Monoclinic Ta2NbOs3Rh6 from first principles

Ta2NbOs3Rh6 was derived from TaRuRh2 (P4/mmm) by replacing Ru by Os, then replacing 33.3% of the Ta by Nb in an ordered pattern.

The geometry is from r2SCAN (our DFT code, 500 eV cutoff) under symmetry constraints. Values from the hybrid HSE06 (our DFT code) and PBEsol (our DFT code) follow a separate relaxation.

Computing times, on virtual CPUs of a shared AMD EPYC server
Method | k-points | One run
r2SCAN (our DFT code) | 7×7×5 | 2.3 min on 1 CPU
PBEsol (our DFT code) | 7×7×5 | 1.7 min on 1 CPU
LAK (VASP) | 7×7×5 | not given
HSE06 (our DFT code) | 7×7×5 | 3.2 min on 8 CPUs
RPA@r2SCAN (VASP) | n/a | not given
One run is the wall time to compute the 12-atom cell from scratch, at fixed geometry with those k-points, plus any analysis of its bands, orbitals and charges, which differs between methods. The RPA's time for a cell covers about twenty starts of its program, on the primitive cell and several k-meshes, which count as one run.

HSE06 tends to make a metal's bands too wide and its moments too large, so a GGA is often nearer to measurement. The density of states is a broadened average over interpolated bands, and can be 20% or more from the value at the Fermi level itself.

Property | r2SCAN | HSE06 | PBEsol
Formation energy (eV/atom) | −0.437 | −0.543 | −0.413
Volume per atom (Å³) | 14.58 | 14.39 | 14.38
Bulk modulus (GPa) | n/a | n/a | 313
Density of states within 0.4 eV of E_F (states/eV per atom) | 0.66 | 0.49 | 0.69
Shear modulus (GPa) | n/a | n/a | 174
Debye temperature from elasticity (K) | n/a | n/a | 452

It has no band gap in r2SCAN, and the states at the Fermi level are mainly Os d and Rh d. It has none in HSE06 either.

At 0 K, r2SCAN finds no imaginary vibration at the zone centre. The RPA's numerical error is about 5 meV per atom in a crystal with a clear gap and 15 in one without, or at times three times that, so it doesn't resolve smaller differences. Between two structures, the frozen 4f shell of Ta can add up to 5 meV per atom for each 1% by which their volumes differ. In RPA@r2SCAN (VASP), at the r2SCAN geometry, this crystal's formation energy from the elements is −0.425 eV/atom, and its energy of mixing from TaOsRh2 and NbOsRh2 in the P4/mmm structure is −22.1 meV/atom.

The crystal is monoclinic (C2/m). Its primitive cell in POSCAR format:
Ta2NbOs3Rh6
1.0
3.8586 -3.8586 0
-3.8585 0.0002 -3.9152
3.8594 3.8594 -3.9163
Os Rh Nb Ta
3 6 1 2
Direct
0.8333 0.6666 0.3334
0.1667 0.3334 0.6666
0.5 0 0
0.5 0.5 0
0.8334 0.167 0.3336
0.1666 0.833 0.6664
0 0.5 0
0.3336 0.167 0.3336
0.6664 0.833 0.6664
0 0 0
0.3334 0.6667 0.3328
0.6666 0.3333 0.6672